Relaxed structures: V5Pt4Ni

Films of V5Pt4Ni with (101) faces were cut to different thicknesses. Each has the bulk's composition, and bare surfaces. Indices refer to the conventional cell of the ordered crystal (P4/mmm). On the tetragonal axes of the simpler crystal in which Ni and Pt aren't told apart, (101) is of the type {501}. The in-plane lattice was held at the bulk's, and all atoms relaxed.

V5Pt4Ni (P4/mmm), relaxed in PBEsol:
{"group": "P4/mmm", "cell": {"a": 2.656, "c": 18.951}, "sites": [["Ni", "1d", 0.5, 0.5, 0.5], ["Pt", "2h", 0.5, 0.5, 0.1022], ["Pt", "2h", 0.5, 0.5, 0.3062], ["V", "1a", 0, 0, 0], ["V", "2g", 0, 0, 0.2046], ["V", "2g", 0, 0, 0.4093]]}

The (101) surface of V5Pt4Ni (P4/mmm), 5.3 Å film, relaxed in r2SCAN:
20
Lattice="19.2672 0 0 0 2.6675 0 0 0 17.7831" pbc="T T F"
V 15.139 0 6.73
V 10.85 0 6.754
Pt 2.135 1.334 6.926
Pt 13.011 1.334 7.263
Pt 5.204 1.334 7.442
Pt 17.118 1.334 7.748
Ni 9.153 1.334 7.752
V 0.121 0 7.892
V 3.378 0 8.766
V 7.033 0 8.765
V 11.121 0 9.018
V 14.775 0 9.017
V 18.033 0 9.891
Pt 1.036 1.334 10.035
Ni 9.001 1.334 10.031
Pt 12.95 1.334 10.341
Pt 5.143 1.334 10.52
Pt 16.019 1.334 10.857
V 7.304 0 11.029
V 3.015 0 11.053

The (101) surface of V5Pt4Ni (P4/mmm), 5.3 Å film, relaxed in PBEsol:
20
Lattice="19.1364 0 0 0 2.6557 0 0 0 17.7831" pbc="T T F"
V 15.053 0 6.7
V 10.786 0 6.757
Pt 2.14 1.328 6.942
Pt 12.938 1.328 7.277
Pt 5.125 1.328 7.464
Pt 17.011 1.328 7.748
Ni 9.101 1.328 7.76
V 0.143 0 7.889
V 3.329 0 8.798
V 6.964 0 8.755
V 11.067 0 9.028
V 14.702 0 8.985
V 17.887 0 9.894
Pt 1.02 1.328 10.035
Ni 8.93 1.328 10.023
Pt 12.906 1.328 10.319
Pt 5.092 1.328 10.506
Pt 15.891 1.328 10.841
V 7.244 0 11.026
V 2.978 0 11.083

The (101) surface of V5Pt4Ni (P4/mmm), 7.9 Å film, relaxed in r2SCAN:
30
Lattice="19.2672 0 0 0 2.6675 0 0 0 20.4131" pbc="T T F"
Pt 2.003 1.334 6.49
V 10.839 0 6.699
V 15.122 0 6.994
Pt 5.496 1.334 7.232
Pt 12.908 1.334 7.606
V 0.111 0 7.75
Ni 9.079 1.334 7.747
Pt 17.117 1.334 8.119
V 3.417 0 8.201
V 7.188 0 8.781
V 10.805 0 9.007
V 14.674 0 9.237
Pt 1.464 1.334 9.607
Pt 5.068 1.334 9.951
V 18.525 0 10.207
Ni 8.891 1.334 10.207
Pt 12.715 1.334 10.462
Pt 16.319 1.334 10.806
V 3.109 0 11.176
V 6.978 0 11.406
V 10.595 0 11.632
V 14.366 0 12.212
Pt 0.666 1.334 12.294
V 17.671 0 12.663
Ni 8.704 1.334 12.666
Pt 4.875 1.334 12.807
Pt 12.287 1.334 13.181
V 2.66 0 13.419
V 6.944 0 13.714
Pt 15.78 1.334 13.923

The (101) surface of V5Pt4Ni (P4/mmm), 7.9 Å film, relaxed in PBEsol:
30
Lattice="19.1364 0 0 0 2.6557 0 0 0 20.4131" pbc="T T F"
Pt 2.02 1.328 6.55
V 10.787 0 6.697
V 15.002 0 7.039
Pt 5.446 1.328 7.27
V 0.099 0 7.739
Ni 9.017 1.328 7.736
Pt 12.813 1.328 7.683
Pt 16.988 1.328 8.154
V 3.394 0 8.276
V 7.151 0 8.796
V 10.704 0 9.006
V 14.578 0 9.294
Pt 1.426 1.328 9.591
Pt 5.087 1.328 9.944
V 18.399 0 10.207
Ni 8.831 1.328 10.207
Pt 12.576 1.328 10.469
Pt 16.236 1.328 10.822
V 3.084 0 11.119
V 6.958 0 11.408
V 10.511 0 11.617
V 14.268 0 12.137
Pt 0.675 1.328 12.259
V 17.563 0 12.675
Pt 4.849 1.328 12.73
Ni 8.645 1.328 12.677
Pt 12.216 1.328 13.143
V 2.66 0 13.374
V 6.875 0 13.716
Pt 15.642 1.328 13.863

The (101) surface of V5Pt4Ni (P4/mmm), 10.5 Å film, relaxed in r2SCAN:
40
Lattice="19.2672 0 0 0 2.6675 0 0 0 23.0431" pbc="T T F"
Pt 1.842 1.334 6.633
V 10.929 0 6.76
Pt 5.538 1.334 7.126
V 14.999 0 7.187
V 19.04 0 7.721
Ni 9.139 1.334 7.727
Pt 12.884 1.334 7.857
V 3.517 0 8.23
Pt 16.879 1.334 8.389
V 7.256 0 8.643
V 10.732 0 9.088
Pt 1.429 1.334 9.26
V 14.693 0 9.525
Pt 5.248 1.334 9.796
V 18.511 0 10.144
Ni 8.809 1.334 10.248
Pt 12.57 1.334 10.609
V 3.144 0 10.82
Pt 16.417 1.334 11.163
V 7.002 0 11.391
V 10.41 0 11.652
Pt 0.994 1.334 11.88
V 14.268 0 12.223
Pt 4.842 1.334 12.434
Ni 8.603 1.334 12.795
V 18.167 0 12.899
Pt 12.164 1.334 13.247
V 2.718 0 13.518
Pt 15.983 1.334 13.783
V 6.68 0 13.956
V 10.155 0 14.4
Pt 0.533 1.334 14.654
V 13.895 0 14.813
Pt 4.528 1.334 15.186
V 17.639 0 15.323
Ni 8.272 1.334 15.316
V 2.413 0 15.856
Pt 11.873 1.334 15.917
V 6.483 0 16.284
Pt 15.57 1.334 16.41

The (101) surface of V5Pt4Ni (P4/mmm), 10.5 Å film, relaxed in PBEsol:
40
Lattice="19.1364 0 0 0 2.6557 0 0 0 23.0431" pbc="T T F"
Pt 1.821 1.328 6.641
V 10.872 0 6.774
V 14.908 0 7.193
Pt 5.552 1.328 7.161
V 18.923 0 7.72
Ni 9.071 1.328 7.738
Pt 12.811 1.328 7.888
V 3.51 0 8.165
Pt 16.775 1.328 8.414
V 7.21 0 8.706
V 10.645 0 9.11
Pt 1.442 1.328 9.26
V 14.606 0 9.54
Pt 5.159 1.328 9.804
V 18.397 0 10.17
Ni 8.746 1.328 10.258
Pt 12.482 1.328 10.607
V 3.105 0 10.879
Pt 16.317 1.328 11.173
V 6.939 0 11.392
V 10.354 0 11.651
Pt 0.977 1.328 11.87
V 14.188 0 12.164
Pt 4.811 1.328 12.436
Ni 8.548 1.328 12.786
V 18.033 0 12.873
Pt 12.135 1.328 13.239
V 2.688 0 13.503
Pt 15.852 1.328 13.783
V 6.648 0 13.933
V 10.083 0 14.337
Pt 0.519 1.328 14.629
V 13.784 0 14.878
Pt 4.482 1.328 15.155
V 17.507 0 15.323
Ni 8.223 1.328 15.305
V 2.386 0 15.85
Pt 11.742 1.328 15.882
V 6.422 0 16.269
Pt 15.473 1.328 16.402
